Relaxed structures: BaMn2As2

Biaxial strain was applied to BaMn2As2 in the (110) plane. Positive strain is tensile. The atoms and the rest of the lattice relaxed, so that the only stress is the imposed one.

BaMn2As2 (I4/mmm), +1% biaxial strain in the (110) plane, spin-polarized, relaxed in PBEsol:
{"group": "Fmmm", "cell": {"a": 5.629, "b": 5.719, "c": 13.149}, "sites": [["As", "8i", 0, 0, 0.3574], ["Ba", "4a", 0, 0, 0], ["Mn", "8f", 0.25, 0.25, 0.25]]}

BaMn2As2 (I4/mmm), +2% biaxial strain in the (110) plane, spin-polarized, relaxed in PBEsol:
{"group": "Fmmm", "cell": {"a": 5.596, "b": 5.776, "c": 13.279}, "sites": [["As", "8i", 0, 0, 0.3569], ["Ba", "4a", 0, 0, 0], ["Mn", "8f", 0.25, 0.25, 0.25]]}

BaMn2As2 (I4/mmm), +3% biaxial strain in the (110) plane, spin-polarized, relaxed in PBEsol:
{"group": "Fmmm", "cell": {"a": 5.564, "b": 5.833, "c": 13.409}, "sites": [["As", "8i", 0, 0, 0.3563], ["Ba", "4a", 0, 0, 0], ["Mn", "8f", 0.25, 0.25, 0.25]]}

BaMn2As2 (I4/mmm), +3% biaxial strain in the (110) plane, other dimensions held, spin-polarized, relaxed in PBEsol:
{"group": "Fmmm", "cell": {"a": 5.663, "b": 5.833, "c": 13.409}, "sites": [["As", "8i", 0, 0, 0.3558], ["Ba", "4a", 0, 0, 0], ["Mn", "8f", 0.25, 0.25, 0.25]]}
